Relaxed structures: Mn2Au5

In Mn2Au5, the spins of the Mn atoms were started parallel, alternating in sign from one plane of Mn to the next, or absent. The atoms, the lattice and the sizes of the moments relaxed in each state.

Mn2Au5 (C2/m), spins ferromagnetic, relaxed in r2SCAN (VASP):
{"group": "C2/m", "cell": {"a": 9.244, "b": 3.923, "c": 6.562, "beta": 97.23}, "sites": [["Au", "2a", 0, 0, 0], ["Au", "4i", 0.1367, 0, 0.4325], ["Au", "4i", 0.2127, 0.5, 0.1446], ["Mn", "4i", 0.0773, 0.5, 0.7194]]}

Mn2Au5 (C2/m), spins ferromagnetic, relaxed in PBEsol (GPAW):
{"group": "C2/m", "cell": {"a": 9.151, "b": 3.877, "c": 6.516, "beta": 97.0}, "sites": [["Au", "2a", 0, 0, 0], ["Au", "4i", 0.1374, 0, 0.4327], ["Au", "4i", 0.2138, 0.5, 0.1452], ["Mn", "4i", 0.0757, 0.5, 0.7185]]}

Mn2Au5 (C2/m), spins ferromagnetic, relaxed in LDA (VASP):
{"group": "C2/m", "cell": {"a": 8.999, "b": 3.816, "c": 6.443, "beta": 96.91}, "sites": [["Au", "2a", 0, 0, 0], ["Au", "4i", 0.1374, 0, 0.4325], ["Au", "4i", 0.2141, 0.5, 0.1456], ["Mn", "4i", 0.0756, 0.5, 0.7179]]}

Mn2Au5 (C2/m), spins ferromagnetic, relaxed in SCAN+rVV10 (VASP):
{"group": "C2/m", "cell": {"a": 9.137, "b": 3.873, "c": 6.472, "beta": 96.9}, "sites": [["Au", "2a", 0, 0, 0], ["Au", "4i", 0.1363, 0, 0.4323], ["Au", "4i", 0.2115, 0.5, 0.1443], ["Mn", "4i", 0.0794, 0.5, 0.721]]}

Mn2Au5 (C2/m), spins alternating (010) planes, relaxed in r2SCAN (VASP):
{"group": "C2/m", "cell": {"a": 9.294, "b": 3.914, "c": 6.6, "beta": 97.68}, "sites": [["Au", "2a", 0, 0, 0], ["Au", "4i", 0.1362, 0, 0.4316], ["Au", "4i", 0.213, 0.5, 0.1451], ["Mn", "4i", 0.0768, 0.5, 0.7192]]}

Mn2Au5 (C2/m), spins alternating (010) planes, relaxed in PBEsol (GPAW):
{"group": "C2/m", "cell": {"a": 9.215, "b": 3.842, "c": 6.586, "beta": 97.92}, "sites": [["Au", "2a", 0, 0, 0], ["Au", "4i", 0.1363, 0, 0.4314], ["Au", "4i", 0.2146, 0.5, 0.1459], ["Mn", "4i", 0.076, 0.5, 0.7181]]}

Mn2Au5 (C2/m), no spin, relaxed in r2SCAN (VASP) (doubtful: two programs disagree under PBEsol):
{"group": "C2/m", "cell": {"a": 8.84, "b": 4.277, "c": 6.001, "beta": 95.4}, "sites": [["Au", "2a", 0, 0, 0], ["Au", "4i", 0.1481, 0, 0.4276], ["Au", "4i", 0.2034, 0.5, 0.1306], ["Mn", "4i", 0.0503, 0.5, 0.6484]]}

Mn2Au5 (C2/m), no spin, relaxed in PBEsol (GPAW) (doubtful: two programs disagree under PBEsol):
{"group": "C2/m", "cell": {"a": 8.822, "b": 4.247, "c": 5.977, "beta": 95.69}, "sites": [["Au", "2a", 0, 0, 0], ["Au", "4i", 0.1477, 0, 0.4278], ["Au", "4i", 0.2043, 0.5, 0.1313], ["Mn", "4i", 0.0505, 0.5, 0.6504]]}

Mn2Au5 (C2/m), no spin, relaxed in LDA (VASP):
{"group": "C2/m", "cell": {"a": 8.846, "b": 4.327, "c": 5.676, "beta": 93.48}, "sites": [["Au", "2a", 0, 0, 0], ["Au", "4i", 0.1532, 0, 0.4313], ["Au", "4i", 0.1959, 0.5, 0.1177], ["Mn", "4i", 0.0447, 0.5, 0.6347]]}

Mn2Au5 (C2/m), no spin, relaxed in SCAN+rVV10 (VASP):
{"group": "C2/m", "cell": {"a": 8.68, "b": 4.2, "c": 6.001, "beta": 96.31}, "sites": [["Au", "2a", 0, 0, 0], ["Au", "4i", 0.1466, 0, 0.4258], ["Au", "4i", 0.2063, 0.5, 0.1338], ["Mn", "4i", 0.0522, 0.5, 0.6506]]}
